Relaxed structures: Y3AlN4

In Y3AlN4, every Y atom was replaced by In or Bi. Each began in the structure of Y3AlN4, and the atoms and the lattice relaxed within its symmetry.

Y3AlN4 (P-43m), relaxed in PBE (VASP):
{"group": "P-43m", "cell": {"a": 5.059}, "sites": [["Al", "1a", 0, 0, 0], ["N", "4e", 0.2274, 0.2274, 0.7726], ["Y", "3c", 0, 0.5, 0.5]]}

Bi3AlN4 (P-43m), held on the lattice of Y3AlN4, relaxed in PBE (VASP):
{"group": "P-43m", "cell": {"a": 5.059}, "sites": [["Al", "1a", 0, 0, 0], ["Bi", "3c", 0, 0.5, 0.5], ["N", "4e", 0.2134, 0.2134, 0.7866]]}
